Relaxed structures: ZrTi2SnS8

In ZrTi2SnS8, one S atom in 24 (site 2 of 8) was replaced by Cl, As or Se. All runs used one cell of 36 atoms, in which the atoms and the lattice relaxed.

ZrTi2SnS8 (P3m1), relaxed in r2SCAN+D3(BJ):
{"group": "P3m1", "cell": {"a": 3.546, "c": 23.443}, "sites": [["S", "1a", 0, 0, 0.3738], ["S", "1a", 0, 0, 0.8716], ["S", "1b", "1/3", "2/3", 0.1309], ["S", "1b", "1/3", "2/3", 0.6163], ["S", "1c", "2/3", "1/3", 0.0032], ["S", "1c", "2/3", "1/3", 0.259], ["S", "1c", "2/3", "1/3", 0.5014], ["S", "1c", "2/3", "1/3", 0.7436], ["Sn", "1b", "1/3", "2/3", 0.8076], ["Ti", "1a", 0, 0, 0.559], ["Ti", "1b", "1/3", "2/3", 0.3165], ["Zr", "1a", 0, 0, 0.0671]]}

ZrTi2SnS8 (P3m1), relaxed in rVV10:
{"group": "P3m1", "cell": {"a": 3.593, "c": 23.413}, "sites": [["S", "1a", 0, 0, 0.3744], ["S", "1a", 0, 0, 0.8734], ["S", "1b", "1/3", "2/3", 0.0022], ["S", "1b", "1/3", "2/3", 0.2582], ["S", "1b", "1/3", "2/3", 0.501], ["S", "1b", "1/3", "2/3", 0.7421], ["S", "1c", "2/3", "1/3", 0.1312], ["S", "1c", "2/3", "1/3", 0.6171], ["Sn", "1c", "2/3", "1/3", 0.8078], ["Ti", "1a", 0, 0, 0.5592], ["Ti", "1c", "2/3", "1/3", 0.3164], ["Zr", "1a", 0, 0, 0.0668]]}

ZrTi2SnS8 (P3m1), relaxed in r2SCAN+rVV10:
{"group": "P3m1", "cell": {"a": 3.551, "c": 23.56}, "sites": [["S", "1a", 0, 0, 0.1284], ["S", "1a", 0, 0, 0.6265], ["S", "1b", "1/3", "2/3", 0.3837], ["S", "1b", "1/3", "2/3", 0.8696], ["S", "1c", "2/3", "1/3", 0.256], ["S", "1c", "2/3", "1/3", 0.4981], ["S", "1c", "2/3", "1/3", 0.741], ["S", "1c", "2/3", "1/3", 0.9968], ["Sn", "1b", "1/3", "2/3", 0.1922], ["Ti", "1a", 0, 0, 0.4408], ["Ti", "1b", "1/3", "2/3", 0.6837], ["Zr", "1a", 0, 0, 0.9331]]}

Cl substituting for S (site 2 of 8) in ZrTi2SnS8 (P3m1), 1 in 24, spin-polarized, relaxed in r2SCAN+D3(BJ):
{"group": "P31m", "cell": {"a": 6.129, "c": 23.474}, "sites": [["Cl", "1a", 0, 0, 0.1331], ["S", "1a", 0, 0, 0.6167], ["S", "2b", "1/3", "2/3", 0.1307], ["S", "2b", "1/3", "2/3", 0.6167], ["S", "3c", 0, 0.3332, 0.3743], ["S", "3c", 0, 0.3336, 0.8719], ["S", "3c", 0, 0.6663, 0.2591], ["S", "3c", 0, "2/3", 0.5016], ["S", "3c", 0, 0.6668, 0.7439], ["S", "3c", 0, 0.6711, 0.002], ["Sn", "1a", 0, 0, 0.8078], ["Sn", "2b", "1/3", "2/3", 0.8077], ["Ti", "1a", 0, 0, 0.3169], ["Ti", "2b", "1/3", "2/3", 0.3173], ["Ti", "3c", 0, 0.3333, 0.5591], ["Zr", "3c", 0, 0.3474, 0.065]]}

Cl substituting for S (site 2 of 8) in ZrTi2SnS8 (P3m1), 1 in 24, spin-polarized, relaxed in rVV10:
{"group": "P31m", "cell": {"a": 6.21, "c": 23.44}, "sites": [["Cl", "1a", 0, 0, 0.8666], ["S", "1a", 0, 0, 0.3825], ["S", "2b", "1/3", "2/3", 0.3825], ["S", "2b", "1/3", "2/3", 0.8687], ["S", "3c", 0, 0.3282, 0.9987], ["S", "3c", 0, 0.3331, 0.2577], ["S", "3c", 0, 0.3333, 0.4989], ["S", "3c", 0, 0.334, 0.7418], ["S", "3c", 0, 0.6663, 0.1263], ["S", "3c", 0, 0.6672, 0.6252], ["Sn", "1a", 0, 0, 0.1921], ["Sn", "2b", "1/3", "2/3", 0.1922], ["Ti", "1a", 0, 0, 0.6839], ["Ti", "2b", "1/3", "2/3", 0.6824], ["Ti", "3c", 0, 0.6667, 0.4406], ["Zr", "3c", 0, 0.6512, 0.9352]]}

Cl substituting for S (site 2 of 8) in ZrTi2SnS8 (P3m1), 1 in 24, spin-polarized, relaxed in r2SCAN+rVV10:
{"group": "P31m", "cell": {"a": 6.136, "c": 23.596}, "sites": [["Cl", "1a", 0, 0, 0.8676], ["S", "1a", 0, 0, 0.3833], ["S", "2b", "1/3", "2/3", 0.3833], ["S", "2b", "1/3", "2/3", 0.8697], ["S", "3c", 0, 0.3332, 0.6261], ["S", "3c", 0, 0.3335, 0.1281], ["S", "3c", 0, 0.6664, 0.741], ["S", "3c", 0, 0.6667, 0.498], ["S", "3c", 0, 0.6668, 0.2557], ["S", "3c", 0, 0.6716, 0.9979], ["Sn", "1a", 0, 0, 0.192], ["Sn", "2b", "1/3", "2/3", 0.1921], ["Ti", "1a", 0, 0, 0.6833], ["Ti", "2b", "1/3", "2/3", 0.683], ["Ti", "3c", 0, 0.3333, 0.4406], ["Zr", "3c", 0, 0.3478, 0.9352]]}

As substituting for S (site 2 of 8) in ZrTi2SnS8 (P3m1), 1 in 24, relaxed in r2SCAN+D3(BJ):
{"group": "P31m", "cell": {"a": 6.147, "c": 23.165}, "sites": [["As", "1a", 0, 0, 0.8578], ["S", "1a", 0, 0, 0.3842], ["S", "2b", "1/3", "2/3", 0.3842], ["S", "2b", "1/3", "2/3", 0.8667], ["S", "3c", 0, 0.3275, 0.7438], ["S", "3c", 0, 0.3316, 0.9964], ["S", "3c", 0, 0.3333, 0.2562], ["S", "3c", 0, 0.3334, 0.5002], ["S", "3c", 0, 0.6625, 0.628], ["S", "3c", 0, 0.6666, 0.1267], ["Sn", "1a", 0, 0, 0.1913], ["Sn", "2b", "1/3", "2/3", 0.1913], ["Ti", "1a", 0, 0, 0.6808], ["Ti", "2b", "1/3", "2/3", 0.6882], ["Ti", "3c", 0, 0.6666, 0.442], ["Zr", "3c", 0, 0.6651, 0.9317]]}

As substituting for S (site 2 of 8) in ZrTi2SnS8 (P3m1), 1 in 24, relaxed in rVV10:
{"group": "P31m", "cell": {"a": 6.23, "c": 23.159}, "sites": [["As", "1a", 0, 0, 0.1431], ["S", "1a", 0, 0, 0.6168], ["S", "2b", "1/3", "2/3", 0.1328], ["S", "2b", "1/3", "2/3", 0.6169], ["S", "3c", 0, 0.3333, 0.8749], ["S", "3c", 0, 0.3385, 0.3728], ["S", "3c", 0, 0.6664, 0.4997], ["S", "3c", 0, 0.6666, 0.7422], ["S", "3c", 0, 0.6683, 0.0022], ["S", "3c", 0, 0.6737, 0.2558], ["Sn", "1a", 0, 0, 0.8088], ["Sn", "2b", "1/3", "2/3", 0.8088], ["Ti", "1a", 0, 0, 0.3217], ["Ti", "2b", "1/3", "2/3", 0.311], ["Ti", "3c", 0, 0.3334, 0.5585], ["Zr", "3c", 0, 0.335, 0.0674]]}

As substituting for S (site 2 of 8) in ZrTi2SnS8 (P3m1), 1 in 24, relaxed in r2SCAN+rVV10:
{"group": "P31m", "cell": {"a": 6.154, "c": 23.291}, "sites": [["As", "1a", 0, 0, 0.1415], ["S", "1a", 0, 0, 0.6159], ["S", "2b", "1/3", "2/3", 0.1327], ["S", "2b", "1/3", "2/3", 0.6159], ["S", "3c", 0, 0.3333, 0.8733], ["S", "3c", 0, 0.3372, 0.3716], ["S", "3c", 0, 0.6666, 0.5003], ["S", "3c", 0, 0.6667, 0.7443], ["S", "3c", 0, 0.6683, 0.0035], ["S", "3c", 0, 0.6721, 0.2561], ["Sn", "1a", 0, 0, 0.8089], ["Sn", "2b", "1/3", "2/3", 0.809], ["Ti", "1a", 0, 0, 0.3188], ["Ti", "2b", "1/3", "2/3", 0.3117], ["Ti", "3c", 0, 0.3334, 0.5583], ["Zr", "3c", 0, 0.3348, 0.068]]}

Se substituting for S (site 2 of 8) in ZrTi2SnS8 (P3m1), 1 in 24, relaxed in r2SCAN+D3(BJ):
{"group": "P31m", "cell": {"a": 6.152, "c": 23.505}, "sites": [["S", "1a", 0, 0, 0.6164], ["S", "2b", "1/3", "2/3", 0.1289], ["S", "2b", "1/3", "2/3", 0.6164], ["S", "3c", 0, 0.3334, 0.8708], ["S", "3c", 0, 0.3344, 0.3748], ["S", "3c", 0, 0.6666, 0.502], ["S", "3c", 0, 0.6667, 0.7432], ["S", "3c", 0, 0.6674, 0.2605], ["S", "3c", 0, 0.6686, 0.0017], ["Se", "1a", 0, 0, 0.1364], ["Sn", "1a", 0, 0, 0.8071], ["Sn", "2b", "1/3", "2/3", 0.807], ["Ti", "1a", 0, 0, 0.3205], ["Ti", "2b", "1/3", "2/3", 0.3164], ["Ti", "3c", 0, 0.3333, 0.5593], ["Zr", "3c", 0, 0.3358, 0.0651]]}

Se substituting for S (site 2 of 8) in ZrTi2SnS8 (P3m1), 1 in 24, relaxed in rVV10:
{"group": "P31m", "cell": {"a": 6.235, "c": 23.464}, "sites": [["S", "1a", 0, 0, 0.6172], ["S", "2b", "1/3", "2/3", 0.1292], ["S", "2b", "1/3", "2/3", 0.6173], ["S", "3c", 0, 0.3334, 0.8726], ["S", "3c", 0, 0.3357, 0.3753], ["S", "3c", 0, 0.6664, 0.5016], ["S", "3c", 0, 0.6667, 0.7417], ["S", "3c", 0, 0.6684, 0.2597], ["S", "3c", 0, 0.6688, 0.0009], ["Se", "1a", 0, 0, 0.1375], ["Sn", "1a", 0, 0, 0.8072], ["Sn", "2b", "1/3", "2/3", 0.8072], ["Ti", "1a", 0, 0, 0.3244], ["Ti", "2b", "1/3", "2/3", 0.3142], ["Ti", "3c", 0, 0.3334, 0.5596], ["Zr", "3c", 0, 0.3359, 0.0648]]}

Se substituting for S (site 2 of 8) in ZrTi2SnS8 (P3m1), 1 in 24, relaxed in r2SCAN+rVV10:
{"group": "P31m", "cell": {"a": 6.159, "c": 23.631}, "sites": [["S", "1a", 0, 0, 0.3836], ["S", "2b", "1/3", "2/3", 0.3836], ["S", "2b", "1/3", "2/3", 0.8716], ["S", "3c", 0, 0.3314, 0.9982], ["S", "3c", 0, 0.3327, 0.7395], ["S", "3c", 0, 0.3333, 0.2564], ["S", "3c", 0, 0.3334, 0.4976], ["S", "3c", 0, 0.6657, 0.6255], ["S", "3c", 0, 0.6666, 0.1294], ["Se", "1a", 0, 0, 0.8641], ["Sn", "1a", 0, 0, 0.1928], ["Sn", "2b", "1/3", "2/3", 0.1929], ["Ti", "1a", 0, 0, 0.68], ["Ti", "2b", "1/3", "2/3", 0.6836], ["Ti", "3c", 0, 0.6667, 0.4405], ["Zr", "3c", 0, 0.6642, 0.9351]]}
